Relaxed structures: NaLi2AsO4

In NaLi2AsO4, one O atom in 16 (site 2 of 3) was replaced by N, P or Cl. All runs used one cell of 32 atoms, in which the atoms and the lattice relaxed.

NaLi2AsO4 (Pmn21), relaxed in HSE06:
{"group": "Pmn2_1", "cell": {"a": 6.942, "b": 5.246, "c": 5.064}, "sites": [["As", "2a", 0, 0.8097, 0.4787], ["Li", "4b", 0.25, 0.676, 0.9865], ["Na", "2a", 0, 0.2037, 0.0011], ["O", "2a", 0, 0.1266, 0.5431], ["O", "2a", 0, 0.7706, 0.1471], ["O", "4b", 0.198, 0.6715, 0.6066]]}

N substituting for O (site 2 of 3) in NaLi2AsO4 (Pmn21), 1 in 16, spin-polarized, relaxed in HSE06:
32
Lattice="0 5.2422 5.1123 0 -5.247 5.1174 6.9381 -0.0024 5.1149" pbc="T T T"
O 0 -0.646 2.302
As 0 1.025 2.616
O 0 -4.018 4.354
N 0 1.171 4.382
O 2.106 -1.717 4.56
O 3.497 0.656 4.888
Na 0 4.211 5.101
Li 1.748 -3.551 5.154
Na 0 -1.241 5.222
As 3.48 -1.003 5.222
Li 1.796 1.67 5.236
O 3.475 -1.198 6.903
O 3.463 4.047 6.901
O 1.363 -3.483 7.055
O 5.575 1.762 7.052
O 1.386 1.724 7.154
O 0 -0.661 7.482
Na 3.438 -4.174 7.684
Li 1.751 -1.693 7.748
Li 5.207 -1.688 7.748
Na 3.5 1.07 7.681
Li 1.731 3.556 7.745
Li 5.187 3.551 7.745
As 0 1.007 7.786
O 2.091 -1.747 9.687
O 4.832 -1.72 9.675
O 4.848 3.497 9.684
O 3.441 0.654 10.003
Li 5.19 -3.553 10.269
As 3.459 -1.006 10.337
Li 5.142 1.667 10.351
O 5.552 1.722 12.268

N substituting for O (site 2 of 3) in NaLi2AsO4 (Pmn21), 1 in 16, spin-polarized, relaxed in PBEsol:
32
Lattice="0 5.2067 5.0962 0 -5.2209 5.1108 6.9783 -0.0071 5.1035" pbc="T T T"
O 0 -0.668 2.315
As 0 1.026 2.622
O 0 -3.988 4.365
N 0 1.149 4.393
O 2.115 -1.719 4.545
O 3.519 0.671 4.879
Li 1.758 -3.545 5.139
Na 0 4.165 5.089
Na 0 -1.244 5.196
As 3.503 -1.005 5.213
Li 1.805 1.638 5.217
O 3.497 -1.205 6.91
O 3.481 4.009 6.903
O 1.377 -3.464 7.033
O 5.602 1.75 7.026
O 1.402 1.713 7.128
O 0 -0.689 7.465
Na 3.456 -4.132 7.672
Li 1.756 -1.675 7.725
Li 5.238 -1.672 7.731
Na 3.522 1.082 7.665
Li 1.74 3.542 7.723
Li 5.223 3.538 7.717
As 0 0.995 7.766
O 4.864 -1.727 9.648
O 2.092 -1.755 9.659
O 4.886 3.459 9.651
O 3.459 0.663 9.983
Li 5.22 -3.552 10.243
As 3.476 -1.013 10.316
Li 5.174 1.631 10.32
O 5.576 1.706 12.232

N substituting for O (site 2 of 3) in NaLi2AsO4 (Pmn21), 1 in 16, spin-polarized, relaxed in r2SCAN:
32
Lattice="0 5.1836 5.0805 0 -5.1852 5.0823 6.9811 -0.0008 5.0814" pbc="T T T"
O 0 -0.667 2.29
As 0 1.011 2.603
O 0 -3.958 4.342
N 0 1.145 4.372
O 2.12 -1.694 4.526
O 3.519 0.678 4.861
Li 1.761 -3.519 5.111
Na 0 4.131 5.061
Na 0 -1.275 5.182
As 3.502 -0.988 5.189
Li 1.806 1.638 5.198
O 3.498 -1.189 6.877
O 3.483 3.996 6.876
O 1.369 -3.44 7
O 5.612 1.744 7
O 1.396 1.705 7.104
O 0 -0.679 7.444
Na 3.458 -4.079 7.624
Na 3.523 1.106 7.623
Li 1.758 -1.657 7.692
Li 5.242 -1.653 7.693
As 0 0.996 7.738
Li 1.739 3.531 7.692
Li 5.223 3.528 7.691
O 2.102 -1.724 9.619
O 4.861 -1.695 9.607
O 4.879 3.461 9.618
O 3.462 0.678 9.943
Li 5.22 -3.52 10.193
As 3.479 -0.989 10.271
Li 5.175 1.637 10.28
O 5.585 1.704 12.186

P substituting for O (site 2 of 3) in NaLi2AsO4 (Pmn21), 1 in 16, spin-polarized, relaxed in HSE06:
32
Lattice="0 5.3124 5.2701 0 -5.2765 5.2333 6.9707 0.018 5.2517" pbc="T T T"
O 0 -0.6 2.065
As 0 1.049 2.495
O 0 -4.001 4.445
O 2.097 -1.681 4.66
P 0 1.042 4.68
O 3.553 0.686 5.015
Na 0 4.262 5.108
Li 1.787 -3.577 5.194
As 3.463 -0.972 5.346
Li 2.073 1.805 5.559
Na 0 -1.693 5.687
O 3.482 -1.169 7.032
O 1.353 -3.41 7.08
O 5.618 1.885 7.099
O 3.488 4.126 7.05
O 1.41 1.778 7.433
O 0 -0.612 7.785
Na 3.376 -4.213 7.926
Li 5.271 -1.639 7.933
Na 3.594 1.082 7.944
Li 1.803 -1.675 7.977
As 0 1.066 8.038
Li 5.168 3.62 7.995
Li 1.7 3.656 7.952
O 2.161 -1.727 9.933
O 4.874 -1.663 9.911
O 4.81 3.567 9.951
O 3.417 0.704 10.267
Li 5.184 -3.559 10.445
As 3.508 -0.954 10.597
Li 4.898 1.823 10.811
O 5.56 1.796 12.684

P substituting for O (site 2 of 3) in NaLi2AsO4 (Pmn21), 1 in 16, spin-polarized, relaxed in PBEsol:
32
Lattice="0 5.2925 5.253 0 -5.2616 5.2213 6.9911 0.0154 5.2371" pbc="T T T"
O 0 -0.616 2.072
As 0 1.052 2.506
O 0 -3.989 4.45
O 2.094 -1.687 4.639
P 0 1.012 4.698
O 3.566 0.698 4.997
Na 0 4.236 5.096
Li 1.79 -3.578 5.176
As 3.475 -0.975 5.33
Li 2.079 1.791 5.541
Na 0 -1.704 5.664
O 3.499 -1.175 7.033
O 3.492 4.102 7.048
O 1.363 -3.389 7.058
O 5.628 1.888 7.074
O 1.425 1.777 7.403
O 0 -0.636 7.757
Na 3.38 -4.185 7.906
Li 1.802 -1.66 7.949
Li 5.293 -1.62 7.911
Na 3.611 1.092 7.922
Li 1.698 3.657 7.927
As 0 1.059 8.009
Li 5.19 3.617 7.965
O 2.155 -1.737 9.895
O 4.897 -1.671 9.876
O 4.837 3.54 9.91
O 3.425 0.713 10.234
Li 5.201 -3.563 10.413
As 3.517 -0.96 10.568
Li 4.912 1.806 10.778
O 5.566 1.792 12.64

P substituting for O (site 2 of 3) in NaLi2AsO4 (Pmn21), 1 in 16, spin-polarized, relaxed in r2SCAN:
32
Lattice="0 5.2752 5.2456 0 -5.2445 5.2141 6.9823 0.0153 5.2299" pbc="T T T"
O 0 -0.616 2.052
As 0 1.041 2.485
O 0 -3.98 4.446
O 2.099 -1.678 4.638
P 0 1.01 4.668
O 3.558 0.695 4.996
Na 0 4.213 5.076
Li 1.791 -3.563 5.167
As 3.47 -0.969 5.325
Li 2.07 1.789 5.54
Na 0 -1.71 5.66
O 1.356 -3.384 7.045
O 3.493 -1.169 7.017
O 3.489 4.091 7.033
O 5.627 1.876 7.06
O 1.418 1.763 7.406
O 0 -0.632 7.753
Na 3.377 -4.162 7.893
Li 1.8 -1.655 7.938
Li 5.282 -1.619 7.901
Na 3.606 1.098 7.909
Li 1.7 3.641 7.917
As 0 1.052 8.009
Li 5.182 3.605 7.954
O 2.158 -1.722 9.885
O 4.884 -1.663 9.867
O 4.824 3.538 9.901
O 3.424 0.71 10.226
Li 5.191 -3.547 10.397
As 3.513 -0.953 10.554
Li 4.912 1.804 10.77
O 5.565 1.779 12.635

Cl substituting for O (site 2 of 3) in NaLi2AsO4 (Pmn21), 1 in 16, spin-polarized, relaxed in HSE06:
32
Lattice="0 5.2835 5.3313 0 -5.2687 5.3132 6.9271 0.0074 5.3222" pbc="T T T"
O 0 -0.592 2.07
As 0 1.078 2.447
O 0 -4.014 4.525
O 2.083 -1.695 4.7
O 3.474 0.675 5.049
Cl 0 0.909 5.091
Li 1.8 -3.574 5.221
Na 0 4.216 5.158
As 3.437 -0.982 5.399
Na 0 -1.659 5.738
Li 1.988 1.804 5.678
O 1.389 -3.398 7.125
O 3.463 -1.164 7.088
O 5.538 1.878 7.134
O 3.464 4.112 7.097
O 1.417 1.761 7.595
O 0 -0.644 7.932
Na 3.364 -4.223 8.029
Li 5.241 -1.642 8.047
Na 3.563 1.054 8.038
Li 1.792 -1.667 8.068
Li 1.686 3.634 8.056
Li 5.135 3.609 8.077
As 0 1.037 8.174
O 4.844 -1.687 10.022
O 2.138 -1.748 10.06
O 4.79 3.528 10.069
O 3.453 0.682 10.371
Li 5.127 -3.567 10.544
As 3.49 -0.975 10.721
Li 4.939 1.812 11
O 5.51 1.769 12.917

Cl substituting for O (site 2 of 3) in NaLi2AsO4 (Pmn21), 1 in 16, spin-polarized, relaxed in PBEsol:
32
Lattice="0 5.274 5.3173 0 -5.2478 5.288 6.9527 0.0131 5.3027" pbc="T T T"
O 0 -0.621 2.065
As 0 1.068 2.456
O 0 -3.998 4.519
O 2.076 -1.686 4.674
O 3.483 0.7 5.031
Cl 0 0.931 5.08
Na 0 4.2 5.143
Li 1.805 -3.568 5.194
As 3.447 -0.974 5.378
Na 0 -1.656 5.714
Li 2.002 1.809 5.66
O 1.401 -3.372 7.096
O 3.483 -1.164 7.082
O 5.551 1.889 7.111
O 3.47 4.097 7.097
O 1.436 1.766 7.562
O 0 -0.658 7.897
Na 3.371 -4.192 7.994
Li 1.797 -1.648 8.034
Li 5.266 -1.619 8.01
Na 3.582 1.069 8.008
Li 1.687 3.642 8.025
Li 5.155 3.613 8.049
As 0 1.039 8.139
O 2.139 -1.734 10.009
O 4.876 -1.672 9.977
O 4.813 3.526 10.024
O 3.47 0.713 10.334
Li 5.148 -3.555 10.497
As 3.506 -0.961 10.681
Li 4.951 1.822 10.963
O 5.517 1.779 12.865

Cl substituting for O (site 2 of 3) in NaLi2AsO4 (Pmn21), 1 in 16, spin-polarized, relaxed in r2SCAN:
32
Lattice="0 5.2435 5.3097 0 -5.232 5.2949 6.9401 0.0057 5.3023" pbc="T T T"
O 0 -0.611 2.053
As 0 1.066 2.433
O 0 -3.992 4.529
O 2.08 -1.684 4.678
O 3.474 0.688 5.033
Cl 0 0.9 5.078
Na 0 4.158 5.127
Li 1.805 -3.557 5.194
As 3.441 -0.975 5.379
Na 0 -1.673 5.719
Li 1.99 1.792 5.664
O 1.394 -3.369 7.088
O 3.476 -1.163 7.074
O 5.546 1.868 7.095
O 3.464 4.075 7.082
O 1.426 1.741 7.574
O 0 -0.666 7.905
Na 3.363 -4.169 8
Li 1.795 -1.649 8.035
Li 5.255 -1.621 8.016
Na 3.577 1.068 8.007
Li 1.686 3.617 8.023
Li 5.145 3.589 8.042
As 0 1.02 8.152
O 2.141 -1.737 10.013
O 4.86 -1.678 9.981
O 4.8 3.501 10.021
O 3.466 0.694 10.335
Li 5.135 -3.552 10.497
As 3.499 -0.97 10.682
Li 4.95 1.798 10.966
O 5.514 1.747 12.876
